Relaxed structures: Mo4S5Se3

One point defect at a time was put into Mo4S5Se3: S vacancy (site 1 of 5); S vacancy (site 5 of 5); Mo-on-Se antisite (site 3 of 3). The perfect cell has 36 atoms. Its lattice was held, and the atoms relaxed.

Mo4S5Se3 (P3m1), relaxed in rev-vdW-DF2 (VASP):
{"group": "P3m1", "cell": {"a": 3.216, "c": 25.173}, "sites": [["Mo", "1a", 0, 0, 0.3772], ["Mo", "1a", 0, 0, 0.8715], ["Mo", "1b", "1/3", "2/3", 0.1243], ["Mo", "1b", "1/3", "2/3", 0.6294], ["S", "1a", 0, 0, 0.0625], ["S", "1a", 0, 0, 0.186], ["S", "1a", 0, 0, 0.6906], ["S", "1b", "1/3", "2/3", 0.4384], ["S", "1b", "1/3", "2/3", 0.8103], ["Se", "1a", 0, 0, 0.5611], ["Se", "1b", "1/3", "2/3", 0.3089], ["Se", "1b", "1/3", "2/3", 0.9398]]}

A neutral S vacancy (site 1 of 5) in Mo4S5Se3 (P3m1), 36-atom cell, relaxed in rev-vdW-DF2 (VASP):
{"group": "P31m", "cell": {"a": 5.571, "c": 25.173}, "sites": [["Mo", "1a", 0, 0, 0.1293], ["Mo", "1a", 0, 0, 0.6228], ["Mo", "2b", "1/3", "2/3", 0.1293], ["Mo", "2b", "1/3", "2/3", 0.6227], ["Mo", "3c", 0, 0.663, 0.3697], ["Mo", "3c", 0, 0.6667, 0.8761], ["S", "1a", 0, 0, 0.8144], ["S", "1a", 0, 0, 0.9377], ["S", "2b", "1/3", "2/3", 0.3086], ["S", "2b", "1/3", "2/3", 0.8144], ["S", "2b", "1/3", "2/3", 0.9377], ["S", "3c", 0, 0.6668, 0.1905], ["S", "3c", 0, 0.667, 0.5616], ["Se", "1a", 0, 0, 0.4353], ["Se", "2b", "1/3", "2/3", 0.4383], ["Se", "3c", 0, 0.6666, 0.6911], ["Se", "3c", 0, 0.6667, 0.061]]}

A neutral S vacancy (site 5 of 5) in Mo4S5Se3 (P3m1), 36-atom cell, relaxed in rev-vdW-DF2 (VASP):
{"group": "P31m", "cell": {"a": 5.571, "c": 25.173}, "sites": [["Mo", "1a", 0, 0, 0.3707], ["Mo", "1a", 0, 0, 0.876], ["Mo", "2b", "1/3", "2/3", 0.3709], ["Mo", "2b", "1/3", "2/3", 0.8759], ["Mo", "3c", 0, 0.3333, 0.129], ["Mo", "3c", 0, 0.3369, 0.6221], ["S", "1a", 0, 0, 0.1902], ["S", "2b", "1/3", "2/3", 0.1902], ["S", "2b", "1/3", "2/3", 0.5609], ["S", "3c", 0, 0.333, 0.8142], ["S", "3c", 0, 0.3335, 0.9376], ["S", "3c", 0, 0.3335, 0.3097], ["Se", "1a", 0, 0, 0.0608], ["Se", "1a", 0, 0, 0.6877], ["Se", "2b", "1/3", "2/3", 0.0608], ["Se", "2b", "1/3", "2/3", 0.6907], ["Se", "3c", 0, 0.3328, 0.4391]]}

A neutral Mo-on-Se antisite (site 3 of 3) in Mo4S5Se3 (P3m1), 36-atom cell, spin-polarized, relaxed in rev-vdW-DF2 (VASP):
{"group": "P31m", "cell": {"a": 5.571, "c": 25.173}, "sites": [["Mo", "1a", 0, 0, 0.3717], ["Mo", "1a", 0, 0, 0.7026], ["Mo", "1a", 0, 0, 0.8728], ["Mo", "2b", "1/3", "2/3", 0.3716], ["Mo", "2b", "1/3", "2/3", 0.8717], ["Mo", "3c", 0, 0.3203, 0.6254], ["Mo", "3c", 0, 0.3333, 0.1271], ["S", "1a", 0, 0, 0.1884], ["S", "1a", 0, 0, 0.5625], ["S", "2b", "1/3", "2/3", 0.1884], ["S", "2b", "1/3", "2/3", 0.5655], ["S", "3c", 0, 0.3294, 0.8104], ["S", "3c", 0, 0.3332, 0.3105], ["S", "3c", 0, 0.335, 0.9337], ["Se", "1a", 0, 0, 0.0588], ["Se", "2b", "1/3", "2/3", 0.0588], ["Se", "2b", "1/3", "2/3", 0.6951], ["Se", "3c", 0, 0.3336, 0.44]]}
